Relaxed structures: Ti2CN

The amount of B in Ti2CN was varied, by putting it in place of one C atom in cells of 32 and 16 atoms. In each cell the atoms and the lattice relaxed.

Ti2CN (I41/amd), relaxed in PBE (Quantum ESPRESSO):
{"group": "I4_1/amd", "origin": 2, "cell": {"a": 4.282, "c": 8.599}, "sites": [["C", "4b", 0, 0.25, 0.375], ["N", "4a", 0, 0.25, 0.875], ["Ti", "8e", 0, 0.25, 0.1272]]}

B substituting for C in Ti2CN (I41/amd), 12.5% B, relaxed in PBE (Quantum ESPRESSO):
{"group": "I-42m", "cell": {"a": 6.069, "c": 17.232}, "sites": [["B", "2b", 0, 0, 0.5], ["C", "2a", 0, 0, 0], ["C", "4d", 0, 0.5, 0.25], ["C", "8i", 0.2498, 0.2498, 0.8748], ["N", "4c", 0, 0.5, 0], ["N", "4e", 0, 0, 0.2497], ["N", "8i", 0.2495, 0.2495, 0.1255], ["Ti", "4e", 0, 0, 0.1248], ["Ti", "4e", 0, 0, 0.3734], ["Ti", "8h", 0, 0.5, 0.1259], ["Ti", "8i", 0.2476, 0.2476, 0.9994], ["Ti", "8i", 0.2498, 0.2498, 0.7509]]}

B substituting for C in Ti2CN (I41/amd), 25% B, relaxed in PBE (Quantum ESPRESSO):
16
Lattice="-2.15 2.15 4.3143 2.15 -2.15 4.3143 4.3044 4.3044 0" pbc="T T T"
N 0 0 0
C 2.152 2.152 0
Ti 0 0 2.125
C 2.154 0.004 2.157
N 4.298 2.148 2.157
N 0.006 2.156 2.157
Ti 2.152 2.152 2.16
C 2.151 4.301 2.157
B 0 0 4.314
Ti 2.173 0.006 4.308
Ti 4.299 2.132 4.321
Ti 0.006 2.173 4.321
N 2.152 2.152 4.314
Ti 2.132 4.299 4.308
Ti 0 0 6.504
Ti 2.152 2.152 6.468

B substituting for C in Ti2CN (I41/amd), 25% B, relaxed in r2SCAN (VASP):
16
Lattice="-2.1479 2.1479 4.3119 2.1479 -2.1479 4.3119 4.2992 4.2992 0" pbc="T T T"
N 0 0 0
C 2.15 2.15 0
Ti 0 0 2.132
C 2.152 0.004 2.156
Ti 2.15 2.15 2.152
N 4.292 2.144 2.156
N 0.007 2.155 2.156
C 2.147 4.295 2.156
B 0 0 4.312
Ti 2.166 0.005 4.302
N 2.15 2.15 4.312
Ti 4.295 2.133 4.322
Ti 0.005 2.166 4.322
Ti 2.133 4.295 4.302
Ti 0 0 6.492
Ti 2.15 2.15 6.472
